Gd2WBC (P42/mnm)

The starting structure is that of Nd2WC2 (P42/mnm), with Nd replaced by Gd, and the C on one of its sites replaced by B.

Method
VASP relaxed the atoms and the lattice in PBE+U, with PBE PAW potentials (B, C, Gd, W_sv), a 520 eV cutoff, Gaussian smearing of 0.1 eV, U = 6 eV on Gd f and 5×5×3 k-points along the computed cell's own vectors. The spins are collinear and spin–orbit coupling is left out, so no moment has an orbital part. An atom's moment is the part within a sphere round it, so the atoms' moments needn't add up to the cell's. In a test, a search of spin orders like the one below ended with antiparallel spins for three in four known antiferromagnets, and with parallel ones for seven in eight ferromagnets.

Computing times, on virtual CPUs of a shared server
Method | k-points | Work | Runs | Total CPU time
PBE+U (VASP) | 5×5×3 | 1 cell of 20 atoms, relaxed | 5 | 22 h
A total includes any relaxation, mostly from another method's geometry, and further runs for band edges, spin states, other properties or references, whose cells and meshes can differ.

The PBE+U formation energy is against the pure elements, each relaxed by the same method, and has no fitted corrections. In a test on known compounds, such values lay typically 0.05 eV per atom from measured enthalpies, and over 0.18 in one case of ten. It doesn't show whether the crystal is stable against other compounds.

Structure
The crystal is tetragonal, P42/mnm (No. 136), with a = 5.985 Å, c = 9.934 Å. These and the sites are of the conventional cell, and the computed one has 20 atoms.

Element | Site | Position | Spin moment in PBE+U (μB)
B | 4c | 0, 1/2, 0 | −0.03
C | 4e | 0, 0, 0.1503 | −0.03
Gd | 8j | 0.2005, 0.2005, 0.3370 | 6.93
W | 4f | 0.1684, 0.1684, 0 | −0.06

Results
Net spin moment of the 20-atom cell: PBE+U gives 57.63 μB
Formation energy: PBE+U gives −0.230 eV/atom
Volume: PBE+U gives 17.79 Å³ per atom

In PBE+U the state given has parallel spins, and no gap or one of under 0.1 eV. Its spins started with sizes of 7 μB on Gd. The crystal was first relaxed from a start with parallel spins, and two other patterns of signs were then tried at that geometry. The first state is the one given. The nearest other had antiparallel spins that cancel, and lay within 1 meV per atom of Gd of it, above or below. So small a difference leaves the true order open. The relaxation kept the symmetry of the atoms and their starting spins. Any distortions of under 0.02 Å were then averaged out.